Crystal record: RbLuO2 (P63/mmc)

The starting structure is a calculated one from the Alexandria database (agm002170282).

VASP relaxed the cell in r2SCAN, with PBE PAW potentials (O, Rb_sv, Lu), a 520 eV cutoff, Gaussian smearing of 0.02 eV. That geometry also served for the hybrid HSE06 (VASP). A copy was also relaxed with PBEsol (VASP).

Computing times, on virtual CPUs of a shared Intel Xeon server
Method | k-points | One run
r2SCAN (VASP) | 9×9×2 | 4.6 min on 1 CPU
PBEsol (VASP) | 9×9×2 | 78 s on 1 CPU
mBJ (VASP) | 9×9×2 | 4.3 min on 1 CPU
TASK (VASP) | 9×9×2 | 17 min on 1 CPU
PBEsol0 (VASP) | 5×5×1 | 5.7 min on 4 CPUs
HSE06 (VASP) | 5×5×1 | 5.5 min on 4 CPUs
HSE06+BSE (VASP) | 8×8×2 | 16 min on 16 CPUs
One run is the wall time to compute the 8-atom cell from scratch, at fixed geometry with those k-points, plus any analysis of its bands, orbitals and charges, which differs between methods. The time of a method with +BSE in its name includes its semilocal bands and screening, but not the run whose gap it borrows.

For the thermal conductivity, force constants were fitted to randomly displaced supercells, with k-meshes of their own, for the phonons' Boltzmann equation with three-phonon, four-phonon and isotope scattering. The crystal is perfect, ordered and at its 0 K volume, and conduction and scattering by electrons are left out. With r2SCAN or PBEsol, half of about 90 measured crystals came within a fifth and nine in ten within a factor of 2, not counting the softest and most anharmonic, for which no value is given. Where no program gave Born charges under r2SCAN, PBEsol's were used, which in eleven tests changed a value by up to 4%.

The crystal is hexagonal (P63/mmc). Its primitive cell in POSCAR format:
RbLuO2
1.0
3.409 0 0
-1.7045 2.9523 0
0 0 12.9741
O Rb Lu
4 2 2
Direct
0.3333 0.6667 0.5872
0.6667 0.3333 0.4128
0.6667 0.3333 0.0872
0.3333 0.6667 0.9128
0.3333 0.6667 0.25
0.6667 0.3333 0.75
0 0 0
0 0 0.5

Property | r2SCAN | HSE06 | PBEsol
Band gap (eV) | 4.06 | 5.17 | 3.44
Formation energy (eV/atom) | −2.984 | n/a | −2.779
Volume per atom (Å³) | 16.32 | n/a | 15.99
Mean lattice thermal conductivity at 300 K (W/(m K)) | 10.39 | n/a | 9.03

In r2SCAN the valence edge is mainly O p and Lu f. Excitons were added by the Bethe-Salpeter equation (HSE06+BSE, in VASP), on r2SCAN bands moved rigidly to the gap of HSE06. The equation's k-mesh and limited bands can put its refractive index 5% off, or 10% near the absorption edge. HSE06's gap is often 1 to 3 eV too narrow in a wide-gap crystal, and about 1 eV in a thin film, which puts the excitons too low by as much, and an index up to 15% too high. In HSE06+BSE, the mean refractive index at 589 nm is 1.95.

A sample of this composition has been made, with a cell that fits R-3m (quoted by Seeger and Hoppe, 1969).

At 0 K, r2SCAN finds no imaginary vibration at the zone centre.